Relaxed structures: Ta2Se3Te

One point defect at a time was put into Ta2Se3Te: Se vacancy (site 2 of 3); O interstitial. The perfect cell has 36 atoms. Its lattice was held, and the atoms relaxed.

A neutral Se vacancy (site 2 of 3) in Ta2Se3Te (P-6m2), 36-atom cell, relaxed in r2SCAN+D3(BJ) (VASP):
{"group": "P31m", "cell": {"a": 6.061, "c": 26.541}, "sites": [["Se", "1a", 0, 0, 0.2409], ["Se", "1a", 0, 0, 0.6934], ["Se", "1a", 0, 0, 0.8172], ["Se", "2b", "1/3", "2/3", 0.1721], ["Se", "2b", "1/3", "2/3", 0.3092], ["Se", "2b", "1/3", "2/3", 0.6934], ["Se", "2b", "1/3", "2/3", 0.8172], ["Se", "3c", 0, 0.6666, 0.9339], ["Se", "3c", 0, 0.6673, 0.0578], ["Ta", "1a", 0, 0, 0.5015], ["Ta", "1a", 0, 0, 0.9957], ["Ta", "2b", "1/3", "2/3", 0.5006], ["Ta", "2b", "1/3", "2/3", 0.9957], ["Ta", "3c", 0, 0.5806, 0.2406], ["Ta", "3c", 0, 0.6666, 0.7555], ["Te", "3c", 0, 0.6659, 0.572], ["Te", "3c", 0, 0.6675, 0.4299]]}

A neutral Se vacancy (site 2 of 3) in Ta2Se3Te (P-6m2), 36-atom cell, relaxed in rev-vdW-DF2 (VASP):
{"group": "P31m", "cell": {"a": 6.03, "c": 26.624}, "sites": [["Se", "1a", 0, 0, 0.2404], ["Se", "1a", 0, 0, 0.6926], ["Se", "1a", 0, 0, 0.8181], ["Se", "2b", "1/3", "2/3", 0.1704], ["Se", "2b", "1/3", "2/3", 0.3101], ["Se", "2b", "1/3", "2/3", 0.6926], ["Se", "2b", "1/3", "2/3", 0.8181], ["Se", "3c", 0, 0.6666, 0.9327], ["Se", "3c", 0, 0.6672, 0.0582], ["Ta", "1a", 0, 0, 0.5024], ["Ta", "1a", 0, 0, 0.9954], ["Ta", "2b", "1/3", "2/3", 0.5012], ["Ta", "2b", "1/3", "2/3", 0.9954], ["Ta", "3c", 0, 0.5761, 0.2402], ["Ta", "3c", 0, 0.6666, 0.7555], ["Te", "3c", 0, 0.6656, 0.5739], ["Te", "3c", 0, 0.668, 0.4293]]}

A neutral O interstitial in Ta2Se3Te (P-6m2), 36-atom cell, relaxed in r2SCAN+D3(BJ) (VASP) (doubtful: the cells may differ in a second way, such as a distortion that only some of them made, so their differences needn't come from the stated change):
{"group": "P31m", "cell": {"a": 6.061, "c": 26.541}, "sites": [["O", "1a", 0, 0, 0.4784], ["Se", "1a", 0, 0, 0.1741], ["Se", "1a", 0, 0, 0.2894], ["Se", "2b", "1/3", "2/3", 0.1699], ["Se", "2b", "1/3", "2/3", 0.2959], ["Se", "3c", 0, 0.3328, 0.8265], ["Se", "3c", 0, 0.3345, 0.703], ["Se", "3c", 0, 0.6665, 0.9348], ["Se", "3c", 0, 0.6671, 0.0583], ["Ta", "1a", 0, 0, 0.7648], ["Ta", "1a", 0, 0, 0.9961], ["Ta", "2b", "1/3", "2/3", 0.7651], ["Ta", "2b", "1/3", "2/3", 0.9963], ["Ta", "3c", 0, 0.3119, 0.5113], ["Ta", "3c", 0, 0.6522, 0.2324], ["Te", "1a", 0, 0, 0.3841], ["Te", "1a", 0, 0, 0.5904], ["Te", "2b", "1/3", "2/3", 0.4414], ["Te", "2b", "1/3", "2/3", 0.5799]]}

A neutral O interstitial in Ta2Se3Te (P-6m2), 36-atom cell, relaxed in rev-vdW-DF2 (VASP) (doubtful: the cells may differ in a second way, such as a distortion that only some of them made, so their differences needn't come from the stated change):
{"group": "P31m", "cell": {"a": 6.03, "c": 26.624}, "sites": [["O", "1a", 0, 0, 0.4784], ["Se", "1a", 0, 0, 0.1727], ["Se", "1a", 0, 0, 0.2896], ["Se", "2b", "1/3", "2/3", 0.1686], ["Se", "2b", "1/3", "2/3", 0.2964], ["Se", "3c", 0, 0.3328, 0.8276], ["Se", "3c", 0, 0.3346, 0.7025], ["Se", "3c", 0, 0.6664, 0.9333], ["Se", "3c", 0, 0.6671, 0.0585], ["Ta", "1a", 0, 0, 0.7651], ["Ta", "1a", 0, 0, 0.9955], ["Ta", "2b", "1/3", "2/3", 0.7654], ["Ta", "2b", "1/3", "2/3", 0.9956], ["Ta", "3c", 0, 0.313, 0.512], ["Ta", "3c", 0, 0.6524, 0.2319], ["Te", "1a", 0, 0, 0.3855], ["Te", "1a", 0, 0, 0.5915], ["Te", "2b", "1/3", "2/3", 0.4409], ["Te", "2b", "1/3", "2/3", 0.5817]]}
